Relaxed structures: SbSe3

Films of SbSe3 with (100) faces were cut to different thicknesses. Each has the bulk's composition, and bare surfaces. The in-plane lattice was held at the bulk's, and all atoms relaxed.

The (100) surface of SbSe3 (P4/mmm), 5.8 Å film, relaxed in PBEsol (VASP):
8
Lattice="2.8879 0 0 0 11.3087 0 0 0 15.8886" pbc="T T F"
Se 0 2.15 5.051
Se 0 9.158 5.051
Sb 0 0 6.37
Se 0 5.654 6.801
Se 0 5.654 9.087
Sb 0 0 9.518
Se 0 2.15 10.837
Se 0 9.158 10.837

The (100) surface of SbSe3 (P4/mmm), 8.7 Å film, relaxed in PBEsol (VASP):
12
Lattice="2.8879 0 0 0 11.3087 0 0 0 18.7772" pbc="T T F"
Sb 0 0 6.427
Se 0 2.82 6.775
Se 0 5.654 6.808
Se 0 8.489 6.775
Sb 0 0 9.389
Se 0 2.817 9.389
Se 0 5.654 9.389
Se 0 8.492 9.389
Se 0 2.82 12.003
Se 0 5.654 11.969
Se 0 8.489 12.003
Sb 0 0 12.35

The (100) surface of SbSe3 (P4/mmm), 11.6 Å film, relaxed in PBEsol (VASP):
16
Lattice="2.8879 0 0 0 11.3087 0 0 0 21.6657" pbc="T T F"
Sb 0 0 6.398
Se 0 2.925 6.677
Se 0 5.654 6.732
Se 0 8.384 6.677
Sb 0 0 9.29
Se 0 2.818 9.519
Se 0 8.491 9.519
Se 0 5.654 9.572
Se 0 2.818 12.146
Se 0 5.654 12.094
Se 0 8.491 12.146
Sb 0 0 12.376
Se 0 5.654 14.934
Se 0 2.925 14.989
Se 0 8.384 14.989
Sb 0 0 15.268
